Relaxed structures: MgPbZnS3

Hydrostatic pressure was applied to MgPbZnS3. The atoms and the lattice relaxed at each pressure.

MgPbZnS3 (Imm2), at 2 GPa, relaxed in PBE (Quantum ESPRESSO):
{"group": "Imm2", "cell": {"a": 3.752, "b": 5.627, "c": 11.474}, "sites": [["Mg", "2a", 0, 0, 0.0021], ["Pb", "2a", 0, 0, 0.669], ["S", "2b", 0, 0.5, 0.3531], ["S", "2b", 0, 0.5, 0.6671], ["S", "2b", 0, 0.5, 0.9711], ["Zn", "2a", 0, 0, 0.3376]]}

MgPbZnS3 (Imm2), at 4 GPa, relaxed in PBE (Quantum ESPRESSO):
{"group": "Imm2", "cell": {"a": 3.721, "b": 5.568, "c": 11.382}, "sites": [["Mg", "2a", 0, 0, 0.0024], ["Pb", "2a", 0, 0, 0.6684], ["S", "2b", 0, 0.5, 0.3534], ["S", "2b", 0, 0.5, 0.6681], ["S", "2b", 0, 0.5, 0.9717], ["Zn", "2a", 0, 0, 0.3361]]}

MgPbZnS3 (Imm2), at 6 GPa, relaxed in PBE (Quantum ESPRESSO):
{"group": "Imm2", "cell": {"a": 3.694, "b": 5.516, "c": 11.301}, "sites": [["Mg", "2a", 0, 0, 0.0028], ["Pb", "2a", 0, 0, 0.6679], ["S", "2b", 0, 0.5, 0.3536], ["S", "2b", 0, 0.5, 0.6687], ["S", "2b", 0, 0.5, 0.9721], ["Zn", "2a", 0, 0, 0.3349]]}
